Relaxed structures: LiNbO3

In LiNbO3, a fraction x of the Nb atoms was replaced by Ta. Every composition used one cell of 10 atoms with 2 of these sites, and the atoms and the lattice relaxed.

LiTaO3 (C2/m), unstable to distortion according to a learned potential, relaxed in PBE (Quantum ESPRESSO):
{"group": "C2/m", "cell": {"a": 5.11, "b": 9.684, "c": 5.142, "beta": 101.39}, "sites": [["Li", "4h", 0, 0.3325, 0.5], ["O", "4i", 0.1911, 0, 0.2031], ["O", "8j", 0.2479, 0.2076, 0.7659], ["Ta", "4g", 0, 0.1573, 0]]}
